Ta3Nb3As3SbP2 (C2)

Ta3Nb3As3SbP2 was built from TaNbAsP (Imm2; itself made from NbP by substitution) by replacing 33.3% of the P by Sb in an ordered pattern.

The DFT code relaxed the cell in r2SCAN, with the DFT code's soft PAW datasets, plane waves to 500 eV, Gaussian smearing of 0.1 eV. A copy was also relaxed with the hybrid HSE06 and PBEsol.

Computing times, on virtual CPUs of a shared AMD EPYC server
Method | k-points | One run
r2SCAN | 8×8×5 | 2.6 min on 2 CPUs
PBEsol | 8×8×5 | 3.8 min on 1 CPU
r2SCAN+SOC | 8×8×5 | 3.9 min on 4 CPUs
HSE06 | 8×8×5 | 3.1 min on 12 CPUs
PBEsol+DMFT (w2dynamics) | 8×8×4 | not given
One run is the wall time to compute the 12-atom cell from scratch, at fixed geometry with those k-points, plus any analysis of its bands, orbitals and charges, which differs between methods. DMFT's k-points and times are for primitive cells, which can have fewer atoms, and one run covers its bands and all the iterations of its loop.

The formation energy's elemental references include orthorhombic P.

The crystal is monoclinic (C2). Its primitive cell in POSCAR format:
Ta3Nb3As3SbP2
1.0
-3.4668 -3.469 0
1.7334 1.7345 5.8589
-6.9154 3.451 0
Sb P As Nb Ta
1 2 3 3 3
Direct
0.1677 0.6688 0.8333
0.5053 0.6632 0.1622
0.8246 0.6632 0.5045
0.0917 0.167 0.0035
0.4141 0.1616 0.3333
0.742 0.167 0.6632
0.5179 0.0058 0.0064
0.8271 0.9876 0.3333
0.1546 0.0058 0.6603
0.5805 0.4943 0.8333
0.9152 0.5036 0.1838
0.2551 0.5036 0.4829

Formation energy (eV/atom): r2SCAN gives −0.675, HSE06 gives −0.755, PBEsol gives −0.662
Volume per atom (Å³): r2SCAN gives 17.55, HSE06 gives 17.29, PBEsol gives 17.15
Bulk modulus (GPa): PBEsol gives 182
Shear modulus (GPa): PBEsol gives 96
Debye temperature from elasticity (K): PBEsol gives 400

It has no band gap in r2SCAN. It has none in HSE06 either. Dynamical mean-field theory (PBEsol+DMFT in w2dynamics; U = 3 eV and J = 0.48 eV on Nb d; a static U of 2 eV on As p and 2 eV on P p and 2 eV on Sb p) describes the paramagnet at 600 K. Such results depend on U and J, and some true Mott insulators stay metals. The paramagnet is a Fermi liquid. It has a mass enhancement of 1.0 and no large unscreened d moment.

At 0 K, r2SCAN finds no imaginary vibration at the zone centre. Its r2SCAN energy of mixing from TaNbAsP and TaNbAsSb in the Imm2 structure is +44 meV/atom.